Relaxed structures: CdSbO2F

Sheets with different numbers of (100) layers were taken from layered CdSbO2F, stacked as in the bulk. Indices refer to the conventional cell of the ordered crystal (P21/m). Each sheet stands free in vacuum, and its atoms and in-plane lattice relaxed.

CdSbO2F (P21/m), relaxed in r2SCAN+D3(BJ) (our DFT code):
{"group": "P2_1/m", "cell": {"a": 5.271, "b": 3.942, "c": 7.414, "beta": 96.63}, "sites": [["Cd", "2e", 0.2084, 0.75, 0.4203], ["F", "2e", 0.4004, 0.25, 0.6343], ["O", "2e", 0.0265, 0.25, 0.3398], ["O", "2e", 0.0487, 0.25, 0.9128], ["Sb", "2e", 0.1979, 0.75, 0.8897]]}

CdSbO2F (P21/m), relaxed in r2SCAN+D4 (our DFT code):
{"group": "P2_1/m", "cell": {"a": 5.279, "b": 3.943, "c": 7.425, "beta": 96.58}, "sites": [["Cd", "2e", 0.2084, 0.75, 0.4203], ["F", "2e", 0.4009, 0.25, 0.634], ["O", "2e", 0.0266, 0.25, 0.34], ["O", "2e", 0.0483, 0.25, 0.9126], ["Sb", "2e", 0.1973, 0.75, 0.8893]]}

A sheet of CdSbO2F (P21/m), 1 layer, relaxed in HSE06+D3 (VASP):
10
Lattice="7.3296 0 0 0 4.1117 0 0 0 19.2707" pbc="T T F"
F 1.271 3.084 7.318
Sb 6.592 3.084 8.453
Cd 2.738 3.084 8.812
O 6.804 1.028 9.194
O 4.827 3.084 9.543
O 2.503 1.028 9.727
O 0.526 3.084 10.076
Cd 4.591 1.028 10.459
Sb 0.737 1.028 10.817
F 6.058 1.028 11.953

A sheet of CdSbO2F (P21/m), 1 layer, relaxed in rVV10 (our DFT code):
10
Lattice="7.407 0 0 0 4.2084 0 0 0 19.2707" pbc="T T F"
F 1.292 3.156 7.272
Sb 6.661 3.156 8.428
Cd 2.757 3.156 8.813
O 6.857 1.052 9.182
O 4.863 3.156 9.554
O 2.544 1.052 9.717
O 0.55 3.156 10.088
Cd 4.65 1.052 10.458
Sb 0.746 1.052 10.842
F 6.115 1.052 11.998

A sheet of CdSbO2F (P21/m), 1 layer, relaxed in r2SCAN+D3(BJ) (our DFT code):
10
Lattice="7.2835 0 0 0 4.1243 0 0 0 19.2707" pbc="T T F"
F 1.261 3.093 7.333
Sb 6.541 3.093 8.45
Cd 2.719 3.093 8.829
O 6.753 1.031 9.196
O 4.795 3.093 9.576
O 2.489 1.031 9.695
O 0.531 3.093 10.075
Cd 4.565 1.031 10.442
Sb 0.742 1.031 10.82
F 6.023 1.031 11.938

A sheet of CdSbO2F (P21/m), 1 layer, relaxed in r2SCAN+D4 (our DFT code):
10
Lattice="7.2866 0 0 0 4.1245 0 0 0 19.2707" pbc="T T F"
F 1.26 3.093 7.336
Sb 6.545 3.093 8.45
Cd 2.719 3.093 8.831
O 6.756 1.031 9.195
O 4.796 3.093 9.576
O 2.49 1.031 9.695
O 0.53 3.093 10.075
Cd 4.567 1.031 10.44
Sb 0.742 1.031 10.821
F 6.026 1.031 11.935

A sheet of CdSbO2F (P21/m), 2 layers, relaxed in HSE06+D3 (VASP):
20
Lattice="7.2187 0 0 0 4.0662 0 0 0 24.5735" pbc="T T F"
F 1.198 3.05 7.302
Sb 6.375 3.05 8.428
Cd 2.721 3.05 8.754
O 6.578 1.017 9.167
O 2.404 1.017 9.626
O 4.734 3.05 9.661
O 0.495 3.05 9.978
Sb 0.746 1.017 10.677
Cd 4.39 1.017 10.694
F 2.781 3.05 11.869
F 5.082 1.017 12.704
Cd 3.472 3.05 13.88
Sb 7.116 3.05 13.896
O 0.148 1.017 14.595
O 3.128 1.017 14.912
O 5.458 3.05 14.948
O 1.284 3.05 15.406
Cd 5.141 1.017 15.82
Sb 1.488 1.017 16.145
F 6.664 1.017 17.271

A sheet of CdSbO2F (P21/m), 2 layers, relaxed in rVV10 (our DFT code):
20
Lattice="7.3036 0 0 0 4.1666 0 0 0 24.5735" pbc="T T F"
F 1.239 3.125 7.269
Sb 6.479 3.125 8.449
Cd 2.753 3.125 8.765
O 6.652 1.042 9.224
O 2.476 1.042 9.622
O 4.784 3.125 9.684
O 0.54 3.125 10.026
Sb 0.818 1.042 10.746
Cd 4.496 1.042 10.674
F 2.712 3.125 11.881
F 5.243 1.042 12.693
Sb 7.137 3.125 13.828
Cd 3.459 3.125 13.899
O 0.111 1.042 14.548
O 3.171 1.042 14.89
O 5.478 3.125 14.951
O 1.302 3.125 15.35
Cd 5.201 1.042 15.809
Sb 1.476 1.042 16.125
F 6.715 1.042 17.305

A sheet of CdSbO2F (P21/m), 2 layers, relaxed in r2SCAN+D3(BJ) (our DFT code):
20
Lattice="7.1601 0 0 0 4.0792 0 0 0 24.5735" pbc="T T F"
F 1.21 3.059 7.365
Sb 6.331 3.059 8.459
Cd 2.717 3.059 8.831
O 6.532 1.02 9.198
O 2.408 1.02 9.655
O 4.725 3.059 9.736
O 0.514 3.059 10.012
Sb 0.758 1.02 10.714
Cd 4.383 1.02 10.729
F 2.776 3.059 11.818
F 5.022 1.02 12.755
Cd 3.415 3.059 13.844
Sb 7.04 3.059 13.859
O 0.124 1.02 14.562
O 3.074 1.02 14.838
O 5.391 3.059 14.918
O 1.266 3.059 15.376
Cd 5.081 1.02 15.743
Sb 1.467 1.02 16.114
F 6.588 1.02 17.208

A sheet of CdSbO2F (P21/m), 2 layers, relaxed in r2SCAN+D4 (our DFT code):
20
Lattice="7.1658 0 0 0 4.0799 0 0 0 24.5735" pbc="T T F"
F 1.182 3.06 7.364
Sb 6.307 3.06 8.456
Cd 2.689 3.06 8.828
O 6.508 1.02 9.196
O 2.38 1.02 9.656
O 4.697 3.06 9.728
O 0.485 3.06 10.011
Sb 0.728 1.02 10.712
Cd 4.356 1.02 10.727
F 2.772 3.06 11.832
F 5.032 1.02 12.741
Cd 3.448 3.06 13.847
Sb 7.077 3.06 13.862
O 0.154 1.02 14.563
O 3.108 1.02 14.846
O 5.424 3.06 14.918
O 1.297 3.06 15.378
Cd 5.116 1.02 15.745
Sb 1.497 1.02 16.118
F 6.622 1.02 17.21
